Relaxed structures: Sn2GeSeTe2

In Sn2GeSeTe2, every Ge atom was replaced by Cd, Hg or Pb. Each began in the structure of Sn2GeSeTe2, and the atoms and the lattice relaxed within its symmetry.

Sn2GeSeTe2 (P3m1), relaxed in PBEsol (VASP):
{"group": "P3m1", "cell": {"a": 4.268, "c": 10.579}, "sites": [["Ge", "1a", 0, 0, 0.5071], ["Se", "1b", "1/3", "2/3", 0.6611], ["Sn", "1b", "1/3", "2/3", 0.1669], ["Sn", "1c", "2/3", "1/3", 0.8035], ["Te", "1a", 0, 0, 0.9985], ["Te", "1c", "2/3", "1/3", 0.3628]]}

Sn2CdSeTe2 (P3m1), relaxed in PBEsol (VASP):
{"group": "P3m1", "cell": {"a": 4.318, "c": 10.438}, "sites": [["Cd", "1a", 0, 0, 0.5161], ["Se", "1b", "1/3", "2/3", 0.6536], ["Sn", "1b", "1/3", "2/3", 0.1729], ["Sn", "1c", "2/3", "1/3", 0.8138], ["Te", "1a", 0, 0, 0.9919], ["Te", "1c", "2/3", "1/3", 0.3517]]}

Sn2CdSeTe2 (P3m1), relaxed in PBE (CP2K):
{"group": "P3m1", "cell": {"a": 4.418, "c": 10.672}, "sites": [["Cd", "1a", 0, 0, 0.5122], ["Se", "1b", "1/3", "2/3", 0.6548], ["Sn", "1b", "1/3", "2/3", 0.1719], ["Sn", "1c", "2/3", "1/3", 0.8151], ["Te", "1a", 0, 0, 0.9934], ["Te", "1c", "2/3", "1/3", 0.3525]]}

Sn2HgSeTe2 (P3m1), unstable to distortion according to a learned potential, relaxed in PBEsol (VASP):
{"group": "P3m1", "cell": {"a": 4.305, "c": 10.481}, "sites": [["Hg", "1a", 0, 0, 0.5126], ["Se", "1b", "1/3", "2/3", 0.6644], ["Sn", "1b", "1/3", "2/3", 0.173], ["Sn", "1c", "2/3", "1/3", 0.8115], ["Te", "1a", 0, 0, 0.993], ["Te", "1c", "2/3", "1/3", 0.3454]]}

Sn2HgSeTe2 (P3m1), unstable to distortion according to a learned potential, relaxed in PBE (CP2K):
{"group": "P3m1", "cell": {"a": 4.418, "c": 10.711}, "sites": [["Hg", "1a", 0, 0, 0.508], ["Se", "1b", "1/3", "2/3", 0.6669], ["Sn", "1b", "1/3", "2/3", 0.1718], ["Sn", "1c", "2/3", "1/3", 0.8122], ["Te", "1a", 0, 0, 0.9957], ["Te", "1c", "2/3", "1/3", 0.3454]]}

Sn2PbSeTe2 (P3m1), relaxed in PBEsol (VASP):
{"group": "P3m1", "cell": {"a": 4.403, "c": 10.779}, "sites": [["Pb", "1a", 0, 0, 0.5146], ["Se", "1b", "1/3", "2/3", 0.6744], ["Sn", "1b", "1/3", "2/3", 0.1631], ["Sn", "1c", "2/3", "1/3", 0.8209], ["Te", "1a", 0, 0, 0.9933], ["Te", "1c", "2/3", "1/3", 0.3338]]}

Sn2PbSeTe2 (P3m1), relaxed in PBE (CP2K):
{"group": "P3m1", "cell": {"a": 4.504, "c": 11.017}, "sites": [["Pb", "1a", 0, 0, 0.5127], ["Se", "1b", "1/3", "2/3", 0.6744], ["Sn", "1b", "1/3", "2/3", 0.1624], ["Sn", "1c", "2/3", "1/3", 0.8212], ["Te", "1a", 0, 0, 0.9946], ["Te", "1c", "2/3", "1/3", 0.3348]]}

Sn2CdSeTe2 (P3m1), held on the lattice of Sn2GeSeTe2, relaxed in PBEsol (VASP):
{"group": "P3m1", "cell": {"a": 4.268, "c": 10.585}, "sites": [["Cd", "1a", 0, 0, 0.5168], ["Se", "1b", "1/3", "2/3", 0.6529], ["Sn", "1b", "1/3", "2/3", 0.1735], ["Sn", "1c", "2/3", "1/3", 0.8144], ["Te", "1a", 0, 0, 0.9914], ["Te", "1c", "2/3", "1/3", 0.3509]]}

Sn2CdSeTe2 (P3m1), held on the lattice of Sn2GeSeTe2, relaxed in PBE (CP2K):
{"group": "P3m1", "cell": {"a": 4.352, "c": 11.142}, "sites": [["Cd", "1a", 0, 0, 0.5316], ["Se", "1b", "1/3", "2/3", 0.639], ["Sn", "1b", "1/3", "2/3", 0.1812], ["Sn", "1c", "2/3", "1/3", 0.825], ["Te", "1a", 0, 0, 0.9831], ["Te", "1c", "2/3", "1/3", 0.3401]]}
